Relaxed structures from a DFT study of Bi on Ti's site in TiO2 (P42/mnm)

They can include metastable forms and reference structures, such as a clean host or a free molecule. Learned potentials proposed many of the starting structures, and made any amorphous part.

A periodic cell (BiO52Ti25, charge +1), relaxed in r2SCAN:
78
Lattice="9.1927 0 -2.9531 0 4.5963 -8.8593 4.5963 9.1927 0" pbc="T T T"
Ti 6.877 6.916 -10.337
O 10.101 8.292 -10.327
O 8.294 10.077 -10.332
Ti 11.441 11.457 -10.293
O 10.082 12.882 -10.323
O 8.254 5.531 -10.228
Bi 0.002 4.595 -8.859
Ti 4.608 4.637 -8.865
O 1.463 6.048 -8.861
O 10.605 6.005 -8.865
O 3.219 7.813 -8.862
Ti 4.592 9.204 -8.901
O 5.989 10.617 -8.861
O 7.777 12.405 -8.864
O 12.377 12.385 -8.861
O 5.973 6.011 -8.847
O 7.787 7.804 -8.849
Ti 9.181 9.151 -8.837
O 10.579 10.583 -8.842
Ti 9.212 4.61 -8.721
O 5.49 3.701 -7.393
O 3.702 5.504 -7.376
O 8.293 5.505 -7.362
Ti 2.357 6.934 -7.351
Ti 6.886 6.902 -7.369
O 5.504 8.304 -7.394
O 10.092 8.288 -7.376
O 3.693 10.093 -7.385
O 8.296 10.08 -7.38
O 12.89 10.102 -7.407
Ti 6.95 11.492 -7.391
Ti 11.482 11.529 -7.385
O 0.936 3.654 -7.275
Ti 4.631 9.233 -5.982
O 3.224 3.186 -5.9
O 7.777 3.213 -5.913
Ti 4.59 4.587 -5.916
O 5.998 5.994 -5.907
O 10.583 5.984 -5.919
O 3.211 7.804 -5.893
O 7.795 7.795 -5.905
Ti 9.211 9.202 -5.895
O 6.016 10.575 -5.898
O 10.571 10.602 -5.911
Ti 9.164 4.555 -5.83
Ti 11.435 6.851 -4.458
O 12.857 10.134 -4.536
Ti 2.316 2.262 -4.429
Ti 6.844 2.295 -4.42
O 0.903 3.687 -4.405
O 5.497 3.709 -4.431
O 10.1 3.695 -4.426
O 3.702 5.5 -4.436
O 8.29 5.484 -4.418
Ti 2.304 6.896 -4.427
Ti 6.911 6.887 -4.444
O 5.502 8.283 -4.449
O 10.091 8.284 -4.436
O 8.304 10.087 -4.419
Ti 4.585 9.183 -3.093
O 1.415 1.404 -2.951
O 3.215 3.205 -2.969
O 7.803 3.172 -2.95
Ti 4.612 4.637 -2.975
O 6.007 5.983 -2.963
O 12.329 7.739 -2.951
O 7.82 7.777 -2.964
O 6.016 1.384 -2.948
Ti 9.199 4.581 -2.909
O 10.574 5.975 -2.949
O 3.189 7.784 -2.947
Ti 9.183 9.15 -2.946
O 5.539 8.257 -1.585
O 3.71 0.906 -1.489
Ti 2.352 2.332 -1.517
O 5.498 3.712 -1.479
O 3.693 5.497 -1.486
Ti 6.913 6.869 -1.474

A periodic cell (BiO52Ti25, charge -1), relaxed in r2SCAN:
78
Lattice="9.1927 0 -2.9531 0 4.5963 -8.8593 4.5963 9.1927 0" pbc="T T T"
Ti 6.866 6.903 -10.331
O 10.081 8.283 -10.312
O 8.258 10.061 -10.331
Ti 11.428 11.438 -10.318
O 10.058 12.876 -10.306
O 8.2 5.57 -10.052
Ti 4.599 4.646 -8.86
O 10.602 6.018 -8.855
O 1.557 6.128 -8.859
O 3.251 7.864 -8.86
Ti 4.604 9.213 -8.87
O 5.956 10.675 -8.859
O 7.731 12.441 -8.863
O 12.343 12.382 -8.864
Ti 9.198 4.61 -8.776
O 5.919 6.038 -8.827
O 7.755 7.828 -8.83
Ti 9.168 9.16 -8.844
O 10.538 10.572 -8.841
O 12.877 10.118 -7.458
O 5.467 3.707 -7.406
O 3.687 5.507 -7.357
Ti 6.903 6.899 -7.365
Ti 11.477 6.897 -7.38
Ti 2.339 6.956 -7.361
O 5.506 8.329 -7.405
O 10.073 8.288 -7.373
O 3.685 10.109 -7.387
O 8.267 10.085 -7.383
Ti 6.927 11.503 -7.368
Ti 11.484 11.508 -7.405
O 8.269 5.51 -7.315
O 0.966 3.624 -7.1
O 3.252 3.172 -5.876
O 7.733 3.234 -5.937
Ti 4.575 4.58 -5.915
Ti 9.154 4.564 -5.869
O 5.983 5.995 -5.908
O 10.558 5.975 -5.929
O 3.211 7.819 -5.883
O 7.784 7.795 -5.903
Ti 4.618 9.222 -5.939
Ti 9.188 9.219 -5.894
O 6.036 10.558 -5.874
O 10.516 10.62 -5.935
O 12.804 10.168 -4.712
O 5.501 8.281 -4.498
O 10.08 8.285 -4.456
Ti 2.285 2.284 -4.407
Ti 6.842 2.292 -4.443
O 0.891 3.675 -4.353
O 5.501 3.707 -4.43
O 10.083 3.683 -4.423
O 3.694 5.505 -4.436
O 8.263 5.463 -4.405
Ti 11.431 6.84 -4.446
Ti 6.869 6.891 -4.449
O 8.299 10.084 -4.403
O 7.811 3.117 -2.952
O 3.231 3.221 -2.971
Ti 4.603 4.634 -2.968
O 10.517 5.928 -2.951
O 6.013 5.963 -2.981
O 12.214 7.666 -2.953
O 3.165 7.775 -2.956
O 7.848 7.752 -2.983
Ti 9.173 9.143 -2.95
Ti 4.572 9.186 -3.038
Bi 9.182 0.002 -2.95
O 1.426 1.41 -2.947
O 6.036 1.352 -2.949
Ti 9.167 4.581 -2.941
O 5.568 8.222 -1.759
O 3.71 0.915 -1.506
Ti 2.349 2.352 -1.493
O 5.511 3.73 -1.479
O 3.687 5.51 -1.5
Ti 6.902 6.89 -1.48

A periodic cell (BiO52Ti25, atomic moments summing to 0.9 μB), relaxed in r2SCAN:
78
Lattice="9.1927 0 -2.9531 0 4.5963 -8.8593 4.5963 9.1927 0" pbc="T T T"
Ti 6.884 6.904 -10.333
O 10.097 8.287 -10.32
O 8.285 10.067 -10.332
Ti 11.443 11.45 -10.303
O 10.077 12.877 -10.315
O 8.234 5.55 -10.142
Ti 4.607 4.641 -8.864
O 10.61 6.009 -8.861
O 1.515 6.09 -8.861
O 3.243 7.838 -8.861
Ti 4.603 9.211 -8.893
O 5.981 10.642 -8.858
O 7.762 12.421 -8.863
O 12.368 12.384 -8.864
O 5.952 6.024 -8.837
O 7.775 7.817 -8.84
Ti 9.179 9.157 -8.835
O 10.565 10.575 -8.841
Ti 9.217 4.613 -8.74
O 5.486 3.704 -7.4
O 3.701 5.504 -7.367
Ti 2.358 6.944 -7.359
Ti 6.898 6.901 -7.367
O 5.511 8.315 -7.397
O 10.089 8.286 -7.375
O 3.696 10.099 -7.383
O 8.288 10.082 -7.38
O 12.891 10.108 -7.428
Ti 6.94 11.504 -7.381
Ti 11.491 11.517 -7.398
O 8.287 5.507 -7.342
O 0.958 3.637 -7.188
Ti 4.634 9.23 -5.965
O 3.245 3.177 -5.886
O 7.759 3.223 -5.925
Ti 4.594 4.578 -5.914
O 5.998 5.994 -5.908
O 10.577 5.977 -5.924
O 3.217 7.811 -5.889
O 7.796 7.794 -5.903
Ti 9.205 9.211 -5.897
O 6.034 10.565 -5.886
O 10.55 10.611 -5.925
Ti 9.16 4.559 -5.848
O 12.835 10.152 -4.623
Ti 11.434 6.842 -4.451
O 5.507 8.281 -4.469
Ti 2.306 2.272 -4.415
Ti 6.854 2.283 -4.431
O 0.903 3.68 -4.384
O 5.505 3.707 -4.43
O 10.097 3.69 -4.429
O 3.704 5.503 -4.438
O 8.283 5.474 -4.415
Ti 2.303 6.896 -4.428
Ti 6.898 6.889 -4.445
O 10.092 8.283 -4.444
O 8.308 10.085 -4.412
Ti 4.58 9.178 -3.071
O 7.812 3.146 -2.953
O 3.228 3.213 -2.97
Ti 4.613 4.632 -2.977
O 6.018 5.971 -2.971
O 10.551 5.95 -2.951
O 12.277 7.698 -2.95
O 3.183 7.779 -2.951
O 7.841 7.764 -2.974
O 1.425 1.404 -2.948
O 6.031 1.367 -2.948
Ti 9.188 4.575 -2.918
Ti 9.185 9.146 -2.948
O 5.56 8.237 -1.671
O 3.717 0.911 -1.496
Ti 2.349 2.338 -1.508
O 5.508 3.722 -1.48
O 3.696 5.501 -1.492
Ti 6.908 6.881 -1.478
Bi 4.599 9.192 -0.001

A periodic cell (BiO52Ti25, charge -1), relaxed in r2SCAN:
78
Lattice="9.1927 0 -2.9531 0 4.5963 -8.8593 4.5963 9.1927 0" pbc="T T T"
Ti 6.835 6.916 -10.32
O 10.073 8.267 -10.311
O 8.259 10.055 -10.334
Ti 11.444 11.418 -10.314
O 10.071 12.872 -10.307
O 8.182 5.585 -9.984
Ti 4.607 4.634 -8.851
O 10.609 5.998 -8.851
O 1.579 6.101 -8.858
O 3.243 7.865 -8.856
Ti 4.611 9.203 -8.858
O 5.968 10.654 -8.858
O 7.739 12.432 -8.862
O 12.352 12.369 -8.861
Ti 9.208 4.61 -8.764
O 5.914 6.04 -8.819
O 7.741 7.838 -8.821
Ti 9.148 9.191 -8.845
O 10.539 10.564 -8.841
O 12.873 10.106 -7.467
O 5.468 3.703 -7.405
O 3.697 5.505 -7.353
Ti 6.936 6.886 -7.359
Ti 11.463 6.922 -7.376
Ti 2.326 6.957 -7.36
O 5.5 8.317 -7.4
O 10.069 8.284 -7.371
O 3.688 10.092 -7.382
O 8.268 10.084 -7.38
Ti 6.895 11.534 -7.37
Ti 11.504 11.497 -7.402
O 8.277 5.51 -7.301
O 0.936 3.634 -7.153
O 3.236 3.177 -5.882
O 7.724 3.243 -5.942
Ti 9.18 4.542 -5.862
Ti 4.577 4.591 -5.925
O 5.988 5.988 -5.9
O 10.561 5.959 -5.925
O 3.208 7.81 -5.88
O 7.783 7.792 -5.897
Ti 4.634 9.199 -5.934
Ti 9.18 9.23 -5.902
O 6.029 10.564 -5.884
O 10.505 10.626 -5.936
O 12.785 10.184 -4.781
O 5.509 8.273 -4.494
O 10.086 8.281 -4.452
Ti 2.301 2.265 -4.412
Ti 6.817 2.314 -4.444
O 0.892 3.658 -4.356
O 5.493 3.706 -4.421
O 10.08 3.664 -4.418
O 3.692 5.502 -4.437
O 8.267 5.455 -4.402
Ti 11.421 6.829 -4.443
Ti 6.88 6.862 -4.443
O 8.305 10.084 -4.403
Bi 9.091 0.092 -2.95
O 6.06 1.332 -2.952
O 3.223 3.219 -2.974
Ti 4.563 4.651 -2.97
O 6.001 5.976 -2.972
O 12.243 7.631 -2.952
O 3.176 7.762 -2.957
O 7.835 7.759 -2.972
Ti 4.579 9.182 -3.047
O 1.437 1.393 -2.948
O 7.822 3.097 -2.949
Ti 9.158 4.565 -2.931
O 10.521 5.922 -2.95
Ti 9.185 9.12 -2.945
O 5.541 8.24 -1.7
O 3.732 0.918 -1.509
Ti 2.364 2.328 -1.486
O 5.502 3.724 -1.484
O 3.684 5.5 -1.494
Ti 6.868 6.912 -1.474

A periodic cell (BiO128Ti63, charge +1), relaxed in r2SCAN:
192
Lattice="-9.1927 -9.1927 0 9.1927 -9.1927 0 0 -9.1927 11.8124" pbc="T T T"
O -1.386 -15.21 0
Ti 0.007 -13.793 0.001
O -3.202 -12.394 0
O 1.401 -12.394 0.001
O -6.016 -10.579 0
O -1.399 -10.592 0
O 3.201 -10.594 0
Ti 0 -9.193 0
Ti 4.594 -9.202 0.001
O -3.201 -7.791 0
O 1.399 -7.794 -0.001
O 6.016 -7.807 -0.001
O -7.731 -7.732 0
O -5.982 -5.982 0
O 3.202 -5.991 0
Ti -4.596 -4.596 0
Ti -0.007 -4.593 -0.001
Ti 4.596 -4.597 0
O -3.211 -3.211 -0.001
O 1.386 -3.176 0
O -1.462 -1.461 0
Bi 0 0 0.001
Ti -2.323 -16.058 1.483
Ti 2.346 -16.045 1.516
O -3.702 -14.684 1.477
O 0.909 -14.683 1.484
O -5.491 -12.895 1.477
O -0.903 -12.894 1.472
O 3.699 -12.89 1.482
Ti -6.858 -11.513 1.484
Ti -2.297 -11.491 1.472
Ti 2.304 -11.495 1.479
Ti 6.855 -11.53 1.522
O -3.701 -10.096 1.472
O 0.902 -10.094 1.469
O 5.49 -10.102 1.484
O -5.489 -8.284 1.484
O -0.901 -8.291 1.469
O 3.701 -8.29 1.472
Ti -2.3 -6.887 1.476
Ti 2.297 -6.894 1.47
O -3.697 -5.494 1.481
O 0.903 -5.491 1.471
O -0.908 -3.703 1.483
O -0.939 -17.448 1.599
O -8.254 -10.133 1.599
O -3.203 -12.395 2.949
O -1.399 -10.592 2.946
Ti 0.001 -9.192 2.918
O 1.399 -7.793 2.945
O 3.202 -5.992 2.949
O -3.214 -16.974 2.966
O 1.406 -16.981 2.959
O -1.412 -15.172 2.965
O 3.207 -15.18 2.977
Ti -4.596 -13.791 2.965
Ti -0.003 -13.788 2.955
Ti 4.598 -13.788 2.952
O -7.78 -12.406 2.967
O 1.399 -12.39 2.952
O 5.988 -12.398 2.978
O -5.979 -10.604 2.967
O 3.198 -10.592 2.952
O 7.788 -10.599 2.958
Ti -4.592 -9.195 2.955
Ti 4.596 -9.188 2.956
O -3.197 -7.794 2.95
O -1.398 -5.995 2.951
Ti 0.008 -4.594 2.953
Ti 0.01 -18.38 3.097
O 3.693 -17.489 4.43
Ti -2.317 -16.07 4.436
O -3.701 -14.685 4.435
O 0.897 -14.693 4.431
O 5.496 -14.688 4.429
O -5.493 -12.893 4.434
O -0.899 -12.884 4.431
O 3.698 -12.889 4.429
O 8.297 -12.885 4.431
Ti -6.877 -11.511 4.439
Ti -2.303 -11.496 4.416
Ti 2.306 -11.498 4.426
O -3.691 -10.091 4.431
O 0.901 -10.094 4.408
O 5.501 -10.089 4.431
O -0.901 -8.293 4.408
O 3.691 -8.295 4.431
Ti -2.304 -6.889 4.423
Ti 2.302 -6.889 4.416
O 0.898 -5.501 4.431
O 0.905 -19.289 4.473
O -0.904 -17.481 4.47
Ti 2.29 -16.098 4.457
Ti 6.911 -11.477 4.455
Ti 0.001 -9.195 5.83
O -1.395 -19.78 5.921
O -3.202 -16.983 5.911
O 1.396 -16.989 5.92
O 5.99 -16.983 5.899
O -5.996 -15.187 5.901
O -1.402 -15.184 5.912
O 3.2 -15.187 5.911
O 7.79 -15.183 5.899
Ti -4.599 -13.79 5.92
Ti 0 -13.789 5.906
Ti 4.599 -13.787 5.891
O -7.79 -12.395 5.912
O -3.2 -12.391 5.901
O 1.402 -12.395 5.9
O 5.995 -12.391 5.911
O -5.99 -10.595 5.913
O -1.396 -10.589 5.892
O 3.202 -10.595 5.901
Ti -4.596 -9.193 5.906
Ti 4.596 -9.193 5.906
O 1.395 -7.798 5.891
Ti 0 -4.596 5.906
Ti -0.001 -18.383 5.982
O 0.904 -10.097 7.341
O -0.905 -8.289 7.339
O -0.899 -22.077 7.381
Ti -2.302 -20.689 7.396
Ti 2.304 -20.689 7.389
O -3.691 -19.283 7.381
O 0.9 -19.286 7.404
O -5.501 -17.489 7.381
O -0.901 -17.484 7.404
O 3.691 -17.487 7.381
Ti -6.911 -16.1 7.356
Ti -2.306 -16.08 7.386
Ti 2.303 -16.082 7.396
Ti 6.876 -16.067 7.373
O -8.297 -14.693 7.381
O -3.698 -14.689 7.382
O 0.898 -14.694 7.381
O 5.493 -14.685 7.378
O -5.496 -12.89 7.383
O -0.897 -12.885 7.381
O 3.701 -12.893 7.377
Ti -2.289 -11.48 7.356
Ti 2.317 -11.509 7.376
O -3.693 -10.089 7.381
Ti -0.008 -9.197 8.713
O 5.979 -16.974 8.845
O -5.988 -15.18 8.834
O 7.78 -15.173 8.845
Ti 4.596 -13.787 8.847
O -3.207 -12.399 8.835
O 1.412 -12.406 8.847
O 3.214 -10.605 8.846
Ti -0.008 -22.984 8.859
O -3.202 -21.587 8.863
O 1.397 -21.583 8.861
O -1.399 -19.785 8.867
O 3.197 -19.784 8.862
Ti -4.597 -18.391 8.856
Ti -0.002 -18.386 8.893
Ti 4.592 -18.383 8.857
O -7.788 -16.979 8.854
O -3.198 -16.986 8.859
O 1.399 -16.986 8.866
O -1.399 -15.188 8.86
O 3.202 -15.184 8.863
Ti -4.598 -13.79 8.86
Ti 0.002 -13.791 8.857
O -1.406 -10.597 8.853
O 8.255 -17.446 10.213
O 0.939 -10.13 10.212
O 0.908 -23.875 10.329
O -0.904 -22.087 10.341
O 3.697 -22.084 10.331
Ti -2.297 -20.684 10.342
Ti 2.3 -20.691 10.336
O -3.702 -19.288 10.341
O 0.901 -19.287 10.343
O 5.489 -19.294 10.328
O -5.49 -17.476 10.328
O -0.903 -17.484 10.343
O 3.701 -17.482 10.34
Ti -2.304 -16.083 10.333
Ti 2.297 -16.087 10.34
Ti 6.859 -16.065 10.328
Ti -6.855 -16.048 10.29
O -3.699 -14.688 10.33
O 0.903 -14.684 10.34
O 5.491 -14.683 10.335
O -0.909 -12.895 10.328
O 3.702 -12.894 10.335
Ti -2.346 -11.534 10.296
Ti 2.322 -11.521 10.329
Ti -4.594 -18.377 11.811
O -1.402 -15.184 11.811

A periodic cell (BiO128Ti63, charge -1), relaxed in r2SCAN:
192
Lattice="-9.1927 -9.1927 0 9.1927 -9.1927 0 0 -9.1927 11.8124" pbc="T T T"
Bi 0 -18.386 0.005
O -1.358 -15.244 -0.001
Ti 0.012 -13.792 0.003
O -3.201 -12.394 -0.001
O 1.403 -12.399 0.001
O 7.648 -10.734 -0.001
O -6.049 -10.551 0
O -1.398 -10.593 0
O 3.206 -10.597 0
Ti 0.001 -9.193 -0.001
Ti 4.598 -9.214 0.002
O -3.205 -7.788 -0.001
O 1.4 -7.793 -0.001
O -7.646 -7.651 0
O 3.203 -5.992 0
O -5.949 -5.947 -0.001
Ti -4.595 -4.596 -0.001
Ti 4.597 -4.596 0
O -3.242 -3.246 0
O 1.36 -3.142 0
Ti -2.304 -16.077 1.49
Ti 2.349 -16.036 1.496
O -3.697 -14.685 1.475
O 0.91 -14.678 1.493
O -5.492 -12.894 1.475
O -0.905 -12.899 1.465
O 3.695 -12.887 1.49
Ti -6.874 -11.498 1.498
Ti -2.298 -11.492 1.474
Ti 2.307 -11.498 1.484
Ti 6.856 -11.537 1.502
O -3.704 -10.098 1.463
O 0.904 -10.094 1.465
O 5.484 -10.103 1.494
O -5.483 -8.283 1.494
O -0.901 -8.291 1.466
O 3.706 -8.288 1.463
Ti -2.301 -6.885 1.478
Ti 2.301 -6.895 1.473
O -3.693 -5.499 1.49
O 0.908 -5.487 1.462
O -0.906 -3.708 1.491
O -0.975 -17.408 1.773
O -8.214 -10.17 1.771
O -3.199 -12.393 2.948
O 1.396 -12.389 2.949
O -1.398 -10.594 2.939
O 3.198 -10.589 2.95
Ti 0.003 -9.193 2.932
O -3.196 -7.797 2.947
O 1.401 -7.792 2.939
O -1.394 -5.995 2.948
O 3.202 -5.994 2.948
O -3.249 -16.953 2.987
O 1.421 -16.966 2.968
O 3.218 -15.169 2.993
O -1.431 -15.136 2.987
Ti -4.592 -13.793 2.963
Ti -0.012 -13.795 2.961
Ti 4.599 -13.787 2.96
O -7.758 -12.441 2.988
O 5.98 -12.409 2.993
O -5.94 -10.626 2.987
O 7.777 -10.61 2.967
Ti -4.601 -9.209 2.956
Ti 4.61 -9.17 2.958
Ti 0.018 -4.591 2.956
Ti 0.014 -18.379 3.052
O 3.694 -17.493 4.431
Ti -2.293 -16.083 4.45
Ti 2.296 -16.097 4.442
O -3.7 -14.684 4.436
O 0.894 -14.692 4.431
O 5.499 -14.691 4.434
O -5.489 -12.897 4.437
O -0.891 -12.875 4.435
O 3.695 -12.887 4.434
O 8.302 -12.886 4.431
Ti -2.3 -11.493 4.425
Ti 2.308 -11.491 4.416
Ti 6.908 -11.478 4.438
O -3.681 -10.085 4.434
O 0.904 -10.096 4.396
O 5.501 -10.085 4.431
O -0.903 -8.29 4.395
O 3.682 -8.301 4.435
Ti -2.307 -6.892 4.414
Ti 2.301 -6.891 4.427
O 0.894 -5.511 4.434
O 0.915 -19.299 4.523
O -0.911 -17.473 4.523
Ti -6.89 -11.503 4.453
O -1.398 -19.786 5.923
O -3.211 -16.977 5.917
O 1.402 -16.985 5.922
O 5.981 -16.977 5.891
O -5.994 -15.188 5.896
O -1.406 -15.174 5.918
O 3.2 -15.187 5.917
O 7.785 -15.173 5.892
Ti -4.596 -13.793 5.908
Ti 0.001 -13.789 5.906
Ti 4.598 -13.785 5.903
O -7.783 -12.405 5.92
O -3.198 -12.392 5.895
O 1.408 -12.405 5.893
O 5.995 -12.391 5.916
O -5.979 -10.601 5.92
O -1.4 -10.594 5.89
O 3.212 -10.601 5.894
Ti -4.595 -9.193 5.906
Ti 0 -9.192 5.856
Ti 4.597 -9.193 5.905
O 1.4 -7.793 5.889
Ti 0 -4.596 5.906
Ti 0.002 -18.387 5.956
O 0.914 -10.107 7.287
O -0.914 -8.279 7.287
O -0.892 -22.067 7.377
Ti -2.299 -20.689 7.385
Ti 2.309 -20.687 7.398
O -3.681 -19.278 7.377
O 0.905 -19.289 7.417
O -5.499 -17.494 7.381
O -0.902 -17.482 7.415
O 3.682 -17.493 7.377
Ti -6.906 -16.1 7.374
Ti -2.306 -16.087 7.395
Ti 2.301 -16.085 7.387
Ti 6.891 -16.075 7.358
O -8.3 -14.693 7.381
O -3.693 -14.692 7.378
O 0.893 -14.703 7.377
O 5.49 -14.682 7.374
O -5.497 -12.888 7.377
O -0.892 -12.886 7.38
O 3.702 -12.895 7.375
Ti -2.294 -11.481 7.37
Ti 2.296 -11.496 7.361
O -3.693 -10.085 7.381
O -7.775 -16.969 8.845
O 5.942 -16.953 8.824
O -5.978 -15.17 8.819
O 7.76 -15.138 8.824
Ti 4.594 -13.785 8.848
O -3.216 -12.409 8.819
O 1.432 -12.442 8.825
O -1.419 -10.612 8.844
O 3.25 -10.626 8.825
Ti -0.012 -9.199 8.754
Ti -0.014 -22.99 8.856
O -3.2 -21.585 8.864
O 1.396 -21.584 8.864
O -1.4 -19.787 8.873
O 3.197 -19.782 8.864
Ti -4.606 -18.409 8.852
Ti -0.002 -18.386 8.879
Ti 4.601 -18.367 8.856
O -3.196 -16.99 8.862
O 1.4 -16.984 8.872
O -1.394 -15.189 8.863
O 3.201 -15.186 8.864
Ti -4.597 -13.79 8.851
Ti 0.013 -13.782 8.85
O 8.217 -17.41 10.039
O 0.975 -10.169 10.039
O 0.908 -23.871 10.32
O -0.906 -22.092 10.349
O 3.695 -22.079 10.322
Ti -2.298 -20.684 10.339
Ti 2.303 -20.694 10.333
O -3.704 -19.291 10.349
O 0.903 -19.288 10.346
O 5.484 -19.295 10.318
O -5.482 -17.475 10.318
O -0.903 -17.484 10.347
O 3.706 -17.481 10.349
Ti -2.305 -16.08 10.327
Ti 2.299 -16.086 10.338
Ti 6.875 -16.08 10.314
Ti -6.85 -16.043 10.31
O -3.693 -14.692 10.321
O 0.907 -14.68 10.347
O 5.494 -14.684 10.336
O -0.908 -12.9 10.318
O 3.699 -12.894 10.337
Ti -2.347 -11.541 10.316
Ti 2.305 -11.501 10.322
Ti -4.596 -18.366 11.81
O 6.05 -17.028 11.811
O -1.401 -15.179 11.811
Ti -0.009 -13.786 11.809

A periodic cell (BiO128Ti63, atomic moments summing to 0.9 μB), relaxed in r2SCAN:
192
Lattice="-9.1927 -9.1927 0 9.1927 -9.1927 0 0 -9.1927 11.8124" pbc="T T T"
O -1.375 -15.226 0
Ti 0.005 -13.796 0.001
O -3.203 -12.394 0
O 1.401 -12.397 0.001
O -6.033 -10.566 0.001
O -1.401 -10.593 0
O 3.202 -10.596 0
Ti -0.001 -9.193 0
Ti 4.596 -9.204 0.002
O -3.204 -7.791 0
O 1.398 -7.794 -0.001
O 6.03 -7.821 -0.001
O -7.69 -7.69 0
O -5.966 -5.965 0
O 3.201 -5.992 0
Ti -4.598 -4.597 0
Ti -0.008 -4.591 -0.001
Ti 4.595 -4.597 0
O -3.229 -3.228 0
O 1.372 -3.161 0
O -1.506 -1.504 -0.001
Ti -2.315 -16.068 1.489
Ti 2.348 -16.04 1.505
O -3.702 -14.685 1.476
O 0.909 -14.681 1.489
O -5.492 -12.895 1.477
O -0.905 -12.896 1.468
O 3.695 -12.888 1.487
Ti -6.869 -11.506 1.492
Ti -2.3 -11.492 1.473
Ti 2.303 -11.497 1.48
Ti 6.855 -11.532 1.514
O -3.704 -10.097 1.468
O 0.901 -10.095 1.468
O 5.486 -10.103 1.488
O -5.487 -8.283 1.488
O -0.902 -8.291 1.468
O 3.702 -8.289 1.468
Ti -2.302 -6.886 1.476
Ti 2.297 -6.894 1.472
O -3.697 -5.497 1.486
O 0.903 -5.49 1.467
O -0.91 -3.706 1.488
O -0.959 -17.429 1.686
O -8.236 -10.152 1.685
O -3.203 -12.394 2.949
O -1.401 -10.593 2.943
Ti 0 -9.192 2.926
O -3.198 -7.796 2.949
O 1.399 -7.793 2.942
O -1.397 -5.996 2.95
O 3.2 -5.993 2.949
O -3.231 -16.964 2.977
O 1.412 -16.975 2.963
O -1.423 -15.156 2.976
O 3.211 -15.174 2.985
Ti -4.597 -13.791 2.963
Ti -0.008 -13.79 2.957
Ti 4.598 -13.787 2.957
O -7.772 -12.422 2.977
O 1.396 -12.39 2.951
O 5.982 -12.403 2.986
O -5.963 -10.614 2.978
O 3.196 -10.59 2.951
O 7.781 -10.604 2.962
Ti -4.595 -9.199 2.956
Ti 4.597 -9.185 2.957
Ti 0.01 -4.594 2.955
Ti 0.013 -18.376 3.076
O 3.692 -17.491 4.431
Ti -2.311 -16.076 4.44
O -3.703 -14.685 4.437
O 0.894 -14.693 4.431
O 5.496 -14.69 4.431
O -5.492 -12.895 4.437
O -0.897 -12.88 4.433
O 3.695 -12.888 4.432
O 8.298 -12.886 4.431
Ti -6.883 -11.506 4.444
Ti -2.304 -11.495 4.421
Ti 2.303 -11.497 4.424
Ti 6.909 -11.477 4.447
O -3.688 -10.089 4.433
O 0.901 -10.095 4.403
O 5.499 -10.088 4.431
O -0.903 -8.292 4.403
O 3.685 -8.298 4.433
Ti -2.304 -6.89 4.421
Ti 2.301 -6.89 4.421
O 0.894 -5.506 4.433
O 0.908 -19.293 4.496
O -0.909 -17.477 4.495
Ti 2.29 -16.096 4.45
Ti 0 -9.194 5.846
O -1.398 -19.783 5.922
O -3.208 -16.981 5.915
O 1.398 -16.988 5.921
O 5.984 -16.981 5.895
O -5.997 -15.188 5.899
O -1.406 -15.179 5.915
O 3.198 -15.187 5.914
O 7.786 -15.179 5.896
Ti -4.6 -13.791 5.915
Ti -0.001 -13.789 5.906
Ti 4.598 -13.787 5.897
O -7.789 -12.4 5.916
O -3.201 -12.391 5.898
O 1.403 -12.4 5.897
O 5.994 -12.391 5.913
O -5.987 -10.598 5.917
O -1.4 -10.591 5.891
O 3.205 -10.598 5.898
Ti -4.597 -9.193 5.906
Ti 4.595 -9.193 5.906
O 1.396 -7.795 5.89
Ti -0.001 -4.597 5.906
Ti -0.003 -18.385 5.966
O 0.906 -10.102 7.318
O -0.91 -8.286 7.317
O -0.897 -22.073 7.379
Ti -2.304 -20.689 7.391
Ti 2.302 -20.689 7.391
O -3.688 -19.281 7.379
O 0.9 -19.287 7.409
O -5.502 -17.491 7.381
O -0.903 -17.484 7.409
O 3.686 -17.49 7.38
Ti -6.911 -16.101 7.365
Ti -2.305 -16.082 7.388
Ti 2.301 -16.084 7.392
Ti 6.88 -16.074 7.368
O -8.301 -14.693 7.382
O -3.698 -14.691 7.381
O 0.894 -14.699 7.379
O 5.49 -14.685 7.376
O -5.499 -12.889 7.381
O -0.896 -12.886 7.382
O 3.7 -12.894 7.376
Ti -2.292 -11.482 7.363
Ti 2.309 -11.502 7.372
O -3.695 -10.088 7.382
Ti -0.014 -9.201 8.738
O 5.96 -16.965 8.834
O -5.985 -15.176 8.827
O 7.769 -15.156 8.835
Ti 4.594 -13.787 8.85
O -3.214 -12.405 8.827
O 1.42 -12.424 8.836
O -1.415 -10.604 8.849
O 3.229 -10.615 8.836
Ti -0.013 -22.985 8.857
O -3.202 -21.586 8.863
O 1.394 -21.583 8.862
O -1.402 -19.786 8.87
O 3.195 -19.783 8.863
Ti -4.6 -18.394 8.856
Ti -0.003 -18.387 8.886
Ti 4.592 -18.38 8.857
O -7.784 -16.975 8.85
O -3.198 -16.989 8.861
O 1.398 -16.986 8.869
O -1.398 -15.189 8.861
O 3.2 -15.185 8.863
Ti -4.6 -13.792 8.856
Ti 0.005 -13.789 8.856
O 8.232 -17.426 10.127
O 0.957 -10.151 10.126
O 0.907 -23.873 10.325
O -0.906 -22.089 10.346
O 3.694 -22.082 10.326
Ti -2.299 -20.685 10.341
Ti 2.3 -20.693 10.336
O -3.704 -19.29 10.345
O 0.9 -19.288 10.344
O 5.485 -19.296 10.324
O -5.488 -17.476 10.325
O -0.904 -17.484 10.345
O 3.701 -17.482 10.345
Ti -2.306 -16.082 10.332
Ti 2.297 -16.087 10.339
Ti 6.867 -16.073 10.32
Ti -6.858 -16.047 10.299
O -3.698 -14.69 10.326
O 0.903 -14.682 10.344
O 5.489 -14.684 10.335
O -0.911 -12.899 10.324
O 3.7 -12.894 10.336
Ti -2.351 -11.54 10.307
Ti 2.312 -11.512 10.323
Ti -4.599 -18.375 11.811
O -1.403 -15.182 11.811
Bi -0.001 -9.193 11.81
